Relaxed structures: Li5GaS4

In Li5GaS4, one S atom in 16 (site 1 of 3) was replaced by Se or I. All runs used one cell of 40 atoms, in which the atoms and the lattice relaxed.

Li5GaS4 (P21/m), relaxed in HSE06:
{"group": "P2_1/m", "cell": {"a": 6.234, "b": 7.796, "c": 6.879, "beta": 90.81}, "sites": [["Ga", "2e", 0.3719, 0.25, 0.8281], ["Li", "2a", 0, 0, 0], ["Li", "2e", 0.0081, 0.75, 0.4555], ["Li", "2e", 0.3434, 0.75, 0.8332], ["Li", "4f", 0.354, 0.0138, 0.3337], ["S", "2e", 0.2476, 0.25, 0.1359], ["S", "2e", 0.2601, 0.75, 0.1724], ["S", "4f", 0.2435, 0.0135, 0.6683]]}

Li5GaS4 (P21/m), relaxed in PBEsol:
{"group": "P2_1/m", "cell": {"a": 6.154, "b": 7.775, "c": 6.82, "beta": 90.54}, "sites": [["Ga", "2e", 0.3704, 0.25, 0.8289], ["Li", "2a", 0, 0, 0], ["Li", "2e", 0.0079, 0.75, 0.4685], ["Li", "2e", 0.3445, 0.75, 0.8335], ["Li", "4f", 0.3541, 0.0125, 0.3339], ["S", "2e", 0.2432, 0.25, 0.1398], ["S", "2e", 0.257, 0.75, 0.1733], ["S", "4f", 0.2399, 0.0126, 0.6689]]}

Li5GaS4 (P21/m), relaxed in r2SCAN:
{"group": "P2_1/m", "cell": {"a": 6.247, "b": 7.812, "c": 6.873, "beta": 90.69}, "sites": [["Ga", "2e", 0.3713, 0.25, 0.8281], ["Li", "2a", 0, 0, 0], ["Li", "2e", 0.0087, 0.75, 0.4606], ["Li", "2e", 0.3449, 0.75, 0.8336], ["Li", "4f", 0.3549, 0.0135, 0.3338], ["S", "2e", 0.2473, 0.25, 0.1366], ["S", "2e", 0.2614, 0.75, 0.1733], ["S", "4f", 0.2432, 0.0136, 0.6689]]}

Li5GaS4 (P21/m), relaxed in r2SCAN+D3(BJ)-ATM:
{"group": "P2_1/m", "cell": {"a": 6.182, "b": 7.765, "c": 6.812, "beta": 90.54}, "sites": [["Ga", "2e", 0.3703, 0.25, 0.8287], ["Li", "2a", 0, 0, 0], ["Li", "2e", 0.009, 0.75, 0.4681], ["Li", "2e", 0.3455, 0.75, 0.8333], ["Li", "4f", 0.3549, 0.0128, 0.3341], ["S", "2e", 0.245, 0.25, 0.1395], ["S", "2e", 0.2596, 0.75, 0.1735], ["S", "4f", 0.2416, 0.0126, 0.6689]]}

Se substituting for S (site 1 of 3) in Li5GaS4 (P21/m), 1 in 16, relaxed in HSE06:
40
Lattice="-6.1958 0 -6.8622 6.3284 0 -6.897 6.2621 -7.8281 -0.0174" pbc="T T T"
Li 4.238 -5.866 -12.622
S 1.754 -1.957 -12.577
Li 2.33 -4.017 -11.47
S 4.825 -3.808 -11.483
S -1.402 -0.108 -11.486
Li 0.146 -1.957 -10.646
Li 6.321 -5.861 -10.027
S 7.877 -7.704 -9.185
S 1.615 -4.038 -9.168
Li 4.125 -3.827 -9.183
Li -2.127 -0.11 -9.174
Li 4.125 -0.087 -9.183
Ga 2.41 -5.876 -8.061
S 4.708 -5.877 -8.08
Ga 8.672 -5.866 -8.078
Li 2.255 -1.957 -8.111
S 4.801 -1.957 -7.861
S -1.496 -1.957 -7.817
Li 6.318 -7.8 -6.931
Li 0.055 -3.943 -6.914
Li 6.352 -3.914 -6.889
Li -6.172 0 -6.854
S 7.874 -5.859 -5.961
S 1.612 -5.883 -5.943
Li 4.171 -5.876 -5.742
Ga -2.272 -1.957 -5.688
Se 1.607 -1.957 -5.707
Ga 4.014 -1.957 -5.727
Li 2.264 -7.725 -4.591
Li 8.547 -7.675 -4.582
Li 2.285 -4.068 -4.565
S 4.793 -3.806 -4.624
S -1.504 -0.106 -4.586
Li -0.003 -1.957 -3.61
Li 6.255 -5.882 -3.148
S 7.817 -7.717 -2.295
S 1.554 -4.025 -2.277
Li 4.069 -3.804 -2.312
S 4.642 -5.865 -1.201
Li 2.175 -1.957 -1.155

Se substituting for S (site 1 of 3) in Li5GaS4 (P21/m), 1 in 16, relaxed in PBEsol:
40
Lattice="-6.1316 0 -6.817 6.231 0 -6.8228 6.1813 -7.8045 -0.0029" pbc="T T T"
Li 4.146 -5.85 -12.504
S 1.686 -1.951 -12.459
Li 2.273 -3.996 -11.367
S 4.761 -3.804 -11.379
S -1.385 -0.1 -11.392
Li 0.122 -1.951 -10.459
Li 6.217 -5.842 -10.02
S 7.731 -7.689 -9.085
S 1.55 -4.017 -9.082
Li 4.048 -3.823 -9.096
Li -2.119 -0.099 -9.1
Li 4.048 -0.079 -9.096
Ga 2.351 -5.856 -7.981
S 4.648 -5.857 -8.006
Ga 8.532 -5.851 -7.984
Li 2.213 -1.951 -8.029
S -1.463 -1.951 -7.779
S 4.747 -1.951 -7.806
Li 6.213 -7.768 -6.854
Li 0.031 -3.939 -6.851
Li 6.25 -3.903 -6.819
Li -6.113 0.001 -6.814
S 1.549 -5.862 -5.862
S 7.73 -5.844 -5.865
Li 4.096 -5.857 -5.685
Ga 3.958 -1.951 -5.669
Ga -2.245 -1.951 -5.649
Se 1.554 -1.951 -5.642
S 4.746 -3.803 -4.575
S -1.47 -0.098 -4.556
Li 2.223 -7.711 -4.547
Li 8.433 -7.661 -4.521
Li 2.252 -4.045 -4.518
Li -0.009 -1.951 -3.49
Li 6.167 -5.864 -3.2
S 7.69 -7.7 -2.253
S 1.509 -4.007 -2.25
Li 4.013 -3.803 -2.283
S 4.598 -5.85 -1.186
Li 2.151 -1.951 -1.139

Se substituting for S (site 1 of 3) in Li5GaS4 (P21/m), 1 in 16, relaxed in r2SCAN:
40
Lattice="-6.2175 0 -6.8619 6.3346 0 -6.8824 6.276 -7.847 -0.0102" pbc="T T T"
Li 4.223 -5.881 -12.605
S 1.751 -1.962 -12.555
Li 2.327 -4.024 -11.457
S 4.826 -3.815 -11.472
S -1.416 -0.11 -11.479
Li 0.138 -1.962 -10.595
Li 6.321 -5.877 -10.047
S 7.883 -7.722 -9.163
S 1.607 -4.049 -9.153
Li 4.118 -3.839 -9.169
Li -2.148 -0.107 -9.166
Li 4.118 -0.084 -9.169
S 4.702 -5.891 -8.072
Ga 8.679 -5.882 -8.059
Li 2.258 -1.962 -8.095
Ga 2.403 -5.889 -8.049
S 4.805 -1.962 -7.853
S -1.506 -1.962 -7.817
Li 0.081 -7.846 -6.867
Li 6.321 -7.819 -6.911
Li 0.045 -3.952 -6.901
Li 6.357 -3.924 -6.877
S 1.607 -5.896 -5.929
S 7.883 -5.875 -5.939
Li 4.164 -5.89 -5.733
Ga -2.281 -1.962 -5.686
Se 1.615 -1.962 -5.692
Ga 4.021 -1.962 -5.716
Li 2.269 -7.747 -4.585
Li 8.567 -7.698 -4.568
Li 2.291 -4.073 -4.558
S 4.802 -3.814 -4.617
S -1.509 -0.108 -4.589
Li -0.003 -1.962 -3.575
Li 6.263 -5.894 -3.175
S 7.829 -7.733 -2.278
S 1.553 -4.038 -2.268
Li 4.07 -3.817 -2.304
S 4.643 -5.88 -1.2
Li 2.186 -1.962 -1.15

Se substituting for S (site 1 of 3) in Li5GaS4 (P21/m), 1 in 16, relaxed in r2SCAN+D3(BJ)-ATM:
40
Lattice="-6.1592 0 -6.8099 6.2605 0 -6.817 6.2098 -7.7945 -0.0035" pbc="T T T"
Li 4.161 -5.842 -12.492
S 1.708 -1.949 -12.445
Li 2.29 -3.993 -11.354
S 4.773 -3.799 -11.369
S -1.401 -0.099 -11.381
Li 0.131 -1.949 -10.449
Li 6.239 -5.837 -10.007
S 7.779 -7.681 -9.077
S 1.569 -4.011 -9.073
Li 4.065 -3.816 -9.089
Li -2.135 -0.101 -9.092
Li 4.065 -0.081 -9.089
S 4.655 -5.85 -8
Ga 2.362 -5.849 -7.975
Ga 8.572 -5.843 -7.978
Li 2.232 -1.949 -8.022
S -1.483 -1.949 -7.77
S 4.761 -1.949 -7.796
Li 0.07 -7.793 -6.808
Li 6.244 -7.763 -6.848
Li 0.034 -3.929 -6.845
Li 6.28 -3.899 -6.811
S 1.568 -5.856 -5.859
S 7.778 -5.836 -5.862
Li 4.111 -5.85 -5.679
Ga 3.98 -1.949 -5.663
Ga -2.257 -1.949 -5.643
Se 1.582 -1.949 -5.637
S 4.758 -3.798 -4.571
S -1.487 -0.098 -4.552
Li 2.239 -7.699 -4.541
Li 8.475 -7.65 -4.518
Li 2.265 -4.042 -4.514
Li 0 -1.949 -3.496
Li 6.189 -5.855 -3.194
S 7.734 -7.689 -2.252
Li 4.024 -3.796 -2.282
S 1.524 -4.003 -2.249
S 4.604 -5.842 -1.186
Li 2.164 -1.949 -1.14

I substituting for S (site 1 of 3) in Li5GaS4 (P21/m), 1 in 16, spin-polarized, relaxed in HSE06:
40
Lattice="-6.3263 0 -6.8555 6.5414 0 -6.9633 6.4339 -7.8412 -0.0539" pbc="T T T"
Li 4.427 -5.895 -12.689
S 1.832 -1.96 -12.683
S 4.886 -3.823 -11.59
Li 2.423 -4.024 -11.54
S -1.278 -0.036 -11.449
Li 0.274 -1.96 -10.602
Li 6.56 -6.03 -10.09
Li 4.305 -3.861 -9.277
Li 4.305 -0.06 -9.277
S 8.22 -7.787 -9.225
S 1.787 -3.975 -9.171
Li -2.167 -0.094 -9.191
Ga 8.993 -5.915 -8.155
S 4.881 -5.874 -8.121
Ga 2.559 -5.847 -8.101
Li 2.586 -1.96 -8.113
S 5.192 -1.96 -8.103
S -1.612 -1.96 -7.859
Li 6.67 -3.957 -7.055
Li 0.236 -7.805 -7.001
Li 6.342 -7.688 -7.035
Li -0.092 -4.074 -6.981
S 8.159 -5.908 -6.052
S 1.725 -5.853 -5.998
Li 4.32 -5.867 -5.78
Ga 4.432 -1.96 -5.833
Ga -2.401 -1.96 -5.732
I 1.34 -1.96 -5.616
Li 2.316 -7.737 -4.631
Li 8.958 -7.611 -4.606
Li 2.524 -4.15 -4.552
S 5.048 -3.885 -4.593
S -1.656 -0.097 -4.627
Li -0.4 -1.96 -3.453
Li 6.453 -5.732 -3.181
S 8.077 -7.642 -2.379
S 1.643 -4.119 -2.325
Li 4.159 -3.826 -2.335
S 4.773 -5.887 -1.212
Li 2.179 -1.96 -1.241

I substituting for S (site 1 of 3) in Li5GaS4 (P21/m), 1 in 16, spin-polarized, relaxed in PBEsol:
40
Lattice="-6.2311 0 -6.8522 6.364 0 -6.8865 6.2976 -7.8456 -0.0171" pbc="T T T"
Li 4.256 -5.88 -12.597
S 1.692 -1.961 -12.581
Li 2.287 -4.016 -11.463
S 4.769 -3.824 -11.518
S 5.007 -7.827 -11.4
Li 0.182 -1.961 -10.415
Li 6.357 -5.982 -10.072
Li 4.165 -3.875 -9.214
Li 4.165 -0.048 -9.214
S 7.954 -7.782 -9.125
S 1.657 -3.986 -9.108
Li -2.163 -0.076 -9.14
S 4.754 -5.867 -8.052
Ga 8.737 -5.914 -8.05
Li 2.491 -1.961 -8.117
Ga 2.439 -5.854 -8.033
S 4.995 -1.961 -8.042
S -1.568 -1.961 -7.853
Li 6.193 -7.693 -6.984
Li -0.104 -4.076 -6.967
Li 0.127 -7.783 -6.925
Li 6.425 -3.986 -6.942
S 1.612 -5.856 -5.926
S 7.909 -5.913 -5.943
Li 4.189 -5.889 -5.728
Ga -2.364 -1.961 -5.72
Ga 4.355 -1.961 -5.729
I 1.378 -1.961 -5.618
Li 2.22 -7.752 -4.594
S -1.595 -0.099 -4.631
Li 8.753 -7.599 -4.513
Li 2.455 -4.169 -4.496
S 4.94 -3.941 -4.53
Li -0.347 -1.961 -3.425
Li 6.29 -5.786 -3.202
S 7.862 -7.665 -2.304
S 1.565 -4.104 -2.287
Li 4.068 -3.846 -2.288
S 4.688 -5.901 -1.183
Li 2.112 -1.961 -1.205

I substituting for S (site 1 of 3) in Li5GaS4 (P21/m), 1 in 16, spin-polarized, relaxed in r2SCAN:
40
Lattice="-6.3569 0 -6.8537 6.5558 0 -6.9455 6.4563 -7.8554 -0.0459" pbc="T T T"
Li 4.415 -5.902 -12.67
S 1.837 -1.964 -12.653
S 4.891 -3.83 -11.566
Li 2.424 -4.029 -11.517
S -1.287 -0.039 -11.448
Li 0.271 -1.964 -10.555
Li 6.571 -6.016 -10.102
Li 4.299 -3.866 -9.252
Li 4.299 -0.062 -9.252
S 8.233 -7.799 -9.194
Li -2.188 -0.091 -9.186
S 1.777 -3.984 -9.148
Ga 2.554 -5.861 -8.088
S 4.878 -5.885 -8.112
Ga 9.01 -5.922 -8.134
Li 2.591 -1.964 -8.079
S 5.199 -1.964 -8.075
S -1.627 -1.964 -7.855
Li 0.213 -7.816 -6.967
Li 6.363 -7.7 -7.032
Li -0.094 -4.083 -6.987
Li 6.669 -3.967 -7.013
S 1.726 -5.866 -5.982
S 8.182 -5.917 -6.028
Li 4.316 -5.881 -5.77
Ga 4.439 -1.964 -5.815
Ga -2.412 -1.964 -5.724
I 1.329 -1.964 -5.608
Li 2.325 -7.755 -4.617
Li 8.99 -7.64 -4.601
Li 2.534 -4.143 -4.555
S 5.07 -3.889 -4.595
S -1.665 -0.098 -4.621
Li -0.389 -1.964 -3.433
Li 6.471 -5.767 -3.203
S 8.105 -7.658 -2.368
S 1.648 -4.125 -2.322
Li 4.169 -3.836 -2.333
S 4.779 -5.898 -1.212
Li 2.193 -1.964 -1.232

I substituting for S (site 1 of 3) in Li5GaS4 (P21/m), 1 in 16, spin-polarized, relaxed in r2SCAN+D3(BJ)-ATM:
40
Lattice="-6.288 0 -6.8079 6.4817 0 -6.8964 6.3848 -7.7961 -0.0442" pbc="T T T"
Li 4.36 -5.855 -12.586
S 1.806 -1.949 -12.561
S 4.849 -3.814 -11.477
Li 2.388 -3.998 -11.43
S -1.266 -0.028 -11.371
Li 0.273 -1.949 -10.435
Li 6.48 -5.929 -10.078
Li 4.243 -3.831 -9.186
Li 4.243 -0.067 -9.186
S 8.12 -7.749 -9.129
S 1.735 -3.945 -9.084
Li -2.16 -0.087 -9.128
Ga 8.898 -5.876 -8.076
S 4.831 -5.835 -8.057
Ga 2.514 -5.818 -8.032
Li 2.566 -1.949 -8.017
S 5.145 -1.949 -8.02
S -1.591 -1.949 -7.81
Li 6.304 -7.642 -7.002
Li -0.08 -4.052 -6.958
Li 6.579 -3.938 -6.951
Li 0.194 -7.756 -6.907
S 8.071 -5.873 -5.973
S 1.686 -5.821 -5.929
Ga 4.39 -1.949 -5.77
Li 4.263 -5.839 -5.734
Ga -2.374 -1.949 -5.681
I 1.317 -1.949 -5.571
Li 2.292 -7.696 -4.578
Li 8.898 -7.584 -4.567
S 5.022 -3.87 -4.563
S -1.633 -0.085 -4.58
Li 2.514 -4.11 -4.523
Li -0.347 -1.949 -3.385
Li 6.383 -5.765 -3.226
S 8.005 -7.615 -2.355
S 1.62 -4.079 -2.311
Li 4.128 -3.811 -2.32
S 4.734 -5.859 -1.205
Li 2.17 -1.949 -1.218
